Relaxed structures: Cs2CdPbBr6

Biaxial strain was applied to Cs2CdPbBr6 in the (100) plane. Positive strain is tensile. Indices refer to the conventional cell of the ordered crystal (P4/mmm). The atoms and the rest of the lattice relaxed, so that the only stress is the imposed one.

Cs2CdPbBr6 (P4/mmm), unstable to distortion according to a learned potential, relaxed in r2SCAN (VASP):
{"group": "P4/mmm", "cell": {"a": 5.8, "c": 11.34}, "sites": [["Br", "2e", 0, 0.5, 0.5], ["Br", "2f", 0, 0.5, 0], ["Br", "2h", 0.5, 0.5, 0.2358], ["Cd", "1c", 0.5, 0.5, 0], ["Cs", "2g", 0, 0, 0.2341], ["Pb", "1d", 0.5, 0.5, 0.5]]}

Cs2CdPbBr6 (P4/mmm), unstable to distortion according to a learned potential, relaxed in PBEsol (Quantum ESPRESSO):
{"group": "P4/mmm", "cell": {"a": 5.738, "c": 11.211}, "sites": [["Br", "2e", 0, 0.5, 0.5], ["Br", "2f", 0, 0.5, 0], ["Br", "2h", 0.5, 0.5, 0.2362], ["Cd", "1c", 0.5, 0.5, 0], ["Cs", "2g", 0, 0, 0.2319], ["Pb", "1d", 0.5, 0.5, 0.5]]}

Cs2CdPbBr6 (P4/mmm), unstable to distortion according to a learned potential, relaxed in LDA (SIESTA):
{"group": "P4/mmm", "cell": {"a": 5.64, "c": 11.042}, "sites": [["Br", "2e", 0, 0.5, 0.5], ["Br", "2f", 0, 0.5, 0], ["Br", "2h", 0.5, 0.5, 0.2369], ["Cd", "1c", 0.5, 0.5, 0], ["Cs", "2g", 0, 0, 0.2331], ["Pb", "1d", 0.5, 0.5, 0.5]]}

Cs2CdPbBr6 (P4/mmm), -1.5% biaxial strain in the (100) plane, relaxed in r2SCAN (VASP):
{"group": "Pmmm", "cell": {"a": 5.714, "b": 5.838, "c": 11.17}, "sites": [["Br", "1b", 0.5, 0, 0], ["Br", "1d", 0.5, 0, 0.5], ["Br", "1e", 0, 0.5, 0], ["Br", "1g", 0, 0.5, 0.5], ["Br", "2t", 0.5, 0.5, 0.2635], ["Cd", "1h", 0.5, 0.5, 0.5], ["Cs", "2q", 0, 0, 0.2643], ["Pb", "1f", 0.5, 0.5, 0]]}

Cs2CdPbBr6 (P4/mmm), -1.5% biaxial strain in the (100) plane, relaxed in PBEsol (Quantum ESPRESSO):
{"group": "Pmmm", "cell": {"a": 5.652, "b": 5.772, "c": 11.042}, "sites": [["Br", "1b", 0.5, 0, 0], ["Br", "1d", 0.5, 0, 0.5], ["Br", "1e", 0, 0.5, 0], ["Br", "1g", 0, 0.5, 0.5], ["Br", "2t", 0.5, 0.5, 0.2631], ["Cd", "1h", 0.5, 0.5, 0.5], ["Cs", "2q", 0, 0, 0.2661], ["Pb", "1f", 0.5, 0.5, 0]]}

Cs2CdPbBr6 (P4/mmm), -1.5% biaxial strain in the (100) plane, relaxed in LDA (SIESTA):
{"group": "Pmmm", "cell": {"a": 5.555, "b": 5.67, "c": 10.876}, "sites": [["Br", "1b", 0.5, 0, 0], ["Br", "1d", 0.5, 0, 0.5], ["Br", "1e", 0, 0.5, 0], ["Br", "1g", 0, 0.5, 0.5], ["Br", "2t", 0.5, 0.5, 0.2626], ["Cd", "1h", 0.5, 0.5, 0.5], ["Cs", "2q", 0, 0, 0.2651], ["Pb", "1f", 0.5, 0.5, 0]]}

Cs2CdPbBr6 (P4/mmm), +1.5% biaxial strain in the (100) plane, relaxed in r2SCAN (VASP):
{"group": "Pmmm", "cell": {"a": 5.766, "b": 5.888, "c": 11.51}, "sites": [["Br", "1b", 0.5, 0, 0], ["Br", "1d", 0.5, 0, 0.5], ["Br", "1e", 0, 0.5, 0], ["Br", "1g", 0, 0.5, 0.5], ["Br", "2t", 0.5, 0.5, 0.2349], ["Cd", "1f", 0.5, 0.5, 0], ["Cs", "2q", 0, 0, 0.2322], ["Pb", "1h", 0.5, 0.5, 0.5]]}

Cs2CdPbBr6 (P4/mmm), +1.5% biaxial strain in the (100) plane, relaxed in PBEsol (Quantum ESPRESSO):
{"group": "Pmmm", "cell": {"a": 5.707, "b": 5.824, "c": 11.379}, "sites": [["Br", "1b", 0.5, 0, 0], ["Br", "1d", 0.5, 0, 0.5], ["Br", "1e", 0, 0.5, 0], ["Br", "1g", 0, 0.5, 0.5], ["Br", "2t", 0.5, 0.5, 0.2353], ["Cd", "1f", 0.5, 0.5, 0], ["Cs", "2q", 0, 0, 0.2297], ["Pb", "1h", 0.5, 0.5, 0.5]]}

Cs2CdPbBr6 (P4/mmm), +1.5% biaxial strain in the (100) plane, relaxed in LDA (SIESTA):
{"group": "Pmmm", "cell": {"a": 5.612, "b": 5.725, "c": 11.207}, "sites": [["Br", "1b", 0.5, 0, 0], ["Br", "1d", 0.5, 0, 0.5], ["Br", "1e", 0, 0.5, 0], ["Br", "1g", 0, 0.5, 0.5], ["Br", "2t", 0.5, 0.5, 0.2362], ["Cd", "1f", 0.5, 0.5, 0], ["Cs", "2q", 0, 0, 0.2309], ["Pb", "1h", 0.5, 0.5, 0.5]]}

Cs2CdPbBr6 (P4/mmm), +3% biaxial strain in the (100) plane, relaxed in r2SCAN (VASP):
{"group": "Pmmm", "cell": {"a": 5.736, "b": 5.975, "c": 11.68}, "sites": [["Br", "1b", 0.5, 0, 0], ["Br", "1d", 0.5, 0, 0.5], ["Br", "1e", 0, 0.5, 0], ["Br", "1g", 0, 0.5, 0.5], ["Br", "2t", 0.5, 0.5, 0.2338], ["Cd", "1f", 0.5, 0.5, 0], ["Cs", "2q", 0, 0, 0.2298], ["Pb", "1h", 0.5, 0.5, 0.5]]}

Cs2CdPbBr6 (P4/mmm), +3% biaxial strain in the (100) plane, relaxed in PBEsol (Quantum ESPRESSO):
{"group": "Pmmm", "cell": {"a": 5.68, "b": 5.91, "c": 11.547}, "sites": [["Br", "1b", 0.5, 0, 0], ["Br", "1d", 0.5, 0, 0.5], ["Br", "1e", 0, 0.5, 0], ["Br", "1g", 0, 0.5, 0.5], ["Br", "2t", 0.5, 0.5, 0.2341], ["Cd", "1f", 0.5, 0.5, 0], ["Cs", "2q", 0, 0, 0.2267], ["Pb", "1h", 0.5, 0.5, 0.5]]}

Cs2CdPbBr6 (P4/mmm), +3% biaxial strain in the (100) plane, relaxed in LDA (SIESTA):
{"group": "Pmmm", "cell": {"a": 5.587, "b": 5.809, "c": 11.373}, "sites": [["Br", "1b", 0.5, 0, 0], ["Br", "1d", 0.5, 0, 0.5], ["Br", "1e", 0, 0.5, 0], ["Br", "1g", 0, 0.5, 0.5], ["Br", "2t", 0.5, 0.5, 0.2352], ["Cd", "1f", 0.5, 0.5, 0], ["Cs", "2q", 0, 0, 0.2283], ["Pb", "1h", 0.5, 0.5, 0.5]]}

Cs2CdPbBr6 (P4/mmm), +3% biaxial strain in the (100) plane, other dimensions held, relaxed in r2SCAN (VASP):
{"group": "Pmmm", "cell": {"a": 5.801, "b": 5.975, "c": 11.68}, "sites": [["Br", "1b", 0.5, 0, 0], ["Br", "1d", 0.5, 0, 0.5], ["Br", "1e", 0, 0.5, 0], ["Br", "1g", 0, 0.5, 0.5], ["Br", "2t", 0.5, 0.5, 0.2334], ["Cd", "1f", 0.5, 0.5, 0], ["Cs", "2q", 0, 0, 0.2289], ["Pb", "1h", 0.5, 0.5, 0.5]]}

Cs2CdPbBr6 (P4/mmm), +3% biaxial strain in the (100) plane, other dimensions held, relaxed in PBEsol (Quantum ESPRESSO):
{"group": "Pmmm", "cell": {"a": 5.738, "b": 5.91, "c": 11.547}, "sites": [["Br", "1b", 0.5, 0, 0], ["Br", "1d", 0.5, 0, 0.5], ["Br", "1e", 0, 0.5, 0], ["Br", "1g", 0, 0.5, 0.5], ["Br", "2t", 0.5, 0.5, 0.2338], ["Cd", "1f", 0.5, 0.5, 0], ["Cs", "2q", 0, 0, 0.2258], ["Pb", "1h", 0.5, 0.5, 0.5]]}

Cs2CdPbBr6 (P4/mmm), +3% biaxial strain in the (100) plane, other dimensions held, relaxed in LDA (SIESTA):
{"group": "Pmmm", "cell": {"a": 5.64, "b": 5.809, "c": 11.373}, "sites": [["Br", "1b", 0.5, 0, 0], ["Br", "1d", 0.5, 0, 0.5], ["Br", "1e", 0, 0.5, 0], ["Br", "1g", 0, 0.5, 0.5], ["Br", "2t", 0.5, 0.5, 0.235], ["Cd", "1f", 0.5, 0.5, 0], ["Cs", "2q", 0, 0, 0.2273], ["Pb", "1h", 0.5, 0.5, 0.5]]}
